Relaxed structures: RbWBr6

In RbWBr6, a fraction x of the W atoms was replaced by Mo. Every composition used one cell of 16 atoms with 2 of these sites, and the atoms and the lattice relaxed.

RbWBr6 (R-3m), relaxed in r2SCAN (VASP):
{"group": "R-3m", "cell": {"a": 10.152, "c": 9.002}, "sites": [["Br", "18h", 0.1022, 0.5511, 0.3264], ["Rb", "3a", 0, 0, 0], ["W", "3b", 0, 0, 0.5]]}

RbWBr6 (R-3m), relaxed in PBEsol (VASP):
{"group": "R-3m", "cell": {"a": 9.98, "c": 8.874}, "sites": [["Br", "18h", 0.0991, 0.5496, 0.3278], ["Rb", "3a", 0, 0, 0], ["W", "3b", 0, 0, 0.5]]}

RbWBr6 (R-3m), relaxed in BEEF-vdW (VASP):
{"group": "R-3m", "cell": {"a": 10.493, "c": 9.249}, "sites": [["Br", "18h", 0.1073, 0.5537, 0.324], ["Rb", "3a", 0, 0, 0], ["W", "3b", 0, 0, 0.5]]}

Rb2MoWBr12 (R-3m), spin-polarized, relaxed in PBEsol (VASP):
{"group": "R-3m", "cell": {"a": 9.932, "c": 17.852}, "sites": [["Br", "18h", 0.0961, 0.5481, 0.5861], ["Br", "18h", 0.0992, 0.5496, 0.0868], ["Mo", "3a", 0, 0, 0], ["Rb", "6c", 0, 0, 0.2435], ["W", "3b", 0, 0, 0.5]]}

Rb2MoWBr12 (R-3m), spin-polarized, relaxed in BEEF-vdW (VASP):
{"group": "R-3m", "cell": {"a": 10.444, "c": 18.629}, "sites": [["Br", "18h", 0.1035, 0.5518, 0.5879], ["Br", "18h", 0.1077, 0.5539, 0.0888], ["Mo", "3a", 0, 0, 0], ["Rb", "6c", 0, 0, 0.2424], ["W", "3b", 0, 0, 0.5]]}

RbMoBr6 (R-3m), spin-polarized, relaxed in PBEsol (VASP):
{"group": "R-3m", "cell": {"a": 9.879, "c": 8.92}, "sites": [["Br", "18h", 0.0964, 0.5482, 0.3272], ["Mo", "3b", 0, 0, 0.5], ["Rb", "3a", 0, 0, 0]]}

RbMoBr6 (R-3m), spin-polarized, relaxed in BEEF-vdW (VASP):
{"group": "R-3m", "cell": {"a": 10.427, "c": 9.302}, "sites": [["Br", "18h", 0.1051, 0.5525, 0.3237], ["Mo", "3b", 0, 0, 0.5], ["Rb", "3a", 0, 0, 0]]}
